Crystal record: AuAlCl4 (C2/m)

AuAlCl4 was built from AgAlCl4 (C2/m; itself made from CdCl2 by substitution) by replacing Ag by Au.

Method
Structure relaxed by PBE+D3(BJ) in the program VASP. Also run on that structure: the hybrid HSE06 (PySCF). Relaxed separately: the machine-learned potential PET-MAD-S 1.6+D3(BJ).

Computing times, on virtual CPUs of a shared server
Method | k-points | One run
PBE+D3(BJ) (VASP) | 8×8×4 | not given
r2SCAN+rVV10 (VASP) | 8×8×4 | not given
HSE06 (PySCF) | 5×5×2 | 97 min on 1 CPU
PET-MAD-S 1.6+D3(BJ) | n/a | under 1 s on 1 CPU
One run is the wall time to compute the 6-atom cell from scratch, at fixed geometry with those k-points, plus any analysis of its bands, orbitals and charges, which differs between methods.

A machine-learned potential finds that this structure, once disturbed, distorts and gains at least 124 meV per atom. The HSE06 k-mesh misses a band edge, which was reached by a step of 0.08 eV along the PBE+D3(BJ) bands. In PBE+D3(BJ), the valence edge lies off the points of symmetry and was only roughly located, which at times puts the hole mass 10% or more off.

Structure
The crystal is monoclinic (C2/m). Its primitive cell in POSCAR format:
AuAlCl4
1.0
5.8195 -1.7259 -0.1573
5.8195 1.7259 -0.1573
-1.2703 0 6.943
Al Cl Au
1 4 1
Direct
0 0 0
0.8877 0.8877 0.6882
0.6208 0.6208 0.9209
0.3792 0.3792 0.0791
0.1123 0.1123 0.3118
0.5 0.5 0.5

Al has 6 Cl at 2.32 to 2.36 Å; Au has 6 Cl at 2.68 to 3.01 Å.

Stability
At 0 K, PET-MAD-S 1.6+D3(BJ) finds it unstable against strain.

Properties
Property | Method and value
Band gap (eV) | PBE+D3(BJ) gives 1.47, HSE06 gives 2.44
Formation energy (eV/atom) | PBE+D3(BJ) gives −0.976, PET-MAD-S 1.6+D3(BJ) gives −1.153
Volume per atom (Å³) | PBE+D3(BJ) gives 23.13, PET-MAD-S 1.6+D3(BJ) gives 22.55
Harmonic-mean electron mass (m_e) | PBE+D3(BJ) gives 0.490
Harmonic-mean hole mass (m_e) | PBE+D3(BJ) gives 2.74

In PBE+D3(BJ) the gap is indirect; the valence edge is mainly Au d and Cl p.